Relaxed structures: Pd3Ag3Sn2

Biaxial strain was applied to Pd3Ag3Sn2 in the (001) plane. Positive strain is tensile. Indices refer to the conventional cell of the ordered crystal (Pmm2). The atoms and the rest of the lattice relaxed, so that the only stress is the imposed one.

Pd3Ag3Sn2 (Pmm2), +1% biaxial strain in the (001) plane, relaxed in PBE (VASP):
{"group": "Pmm2", "cell": {"a": 4.783, "b": 5.986, "c": 4.987}, "sites": [["Ag", "1c", 0.5, 0, 0.6784], ["Ag", "2g", 0, 0.2543, 0.8343], ["Pd", "1b", 0, 0.5, 0.3402], ["Pd", "2h", 0.5, 0.25, 0.1717], ["Sn", "1a", 0, 0, 0.3119], ["Sn", "1d", 0.5, 0.5, 0.6576]]}

Pd3Ag3Sn2 (Pmm2), +2% biaxial strain in the (001) plane, relaxed in PBE (VASP):
{"group": "Pmm2", "cell": {"a": 4.83, "b": 6.045, "c": 4.926}, "sites": [["Ag", "1c", 0.5, 0, 0.6805], ["Ag", "2g", 0, 0.2541, 0.8311], ["Pd", "1b", 0, 0.5, 0.3366], ["Pd", "2h", 0.5, 0.2507, 0.1741], ["Sn", "1a", 0, 0, 0.3107], ["Sn", "1d", 0.5, 0.5, 0.6619]]}

Pd3Ag3Sn2 (Pmm2), +3% biaxial strain in the (001) plane, relaxed in PBE (VASP):
{"group": "Pmm2", "cell": {"a": 4.878, "b": 6.105, "c": 4.869}, "sites": [["Ag", "1c", 0.5, 0, 0.6826], ["Ag", "2g", 0, 0.254, 0.8283], ["Pd", "1b", 0, 0.5, 0.3334], ["Pd", "2h", 0.5, 0.2516, 0.1763], ["Sn", "1a", 0, 0, 0.3096], ["Sn", "1d", 0.5, 0.5, 0.6653]]}

Pd3Ag3Sn2 (Pmm2), +3% biaxial strain in the (001) plane, other dimensions held, relaxed in PBE (VASP):
{"group": "Pmm2", "cell": {"a": 4.878, "b": 6.105, "c": 5.054}, "sites": [["Ag", "1c", 0.5, 0, 0.6805], ["Ag", "2g", 0, 0.256, 0.8357], ["Pd", "1b", 0, 0.5, 0.3417], ["Pd", "2h", 0.5, 0.2496, 0.1721], ["Sn", "1a", 0, 0, 0.3098], ["Sn", "1d", 0.5, 0.5, 0.6524]]}
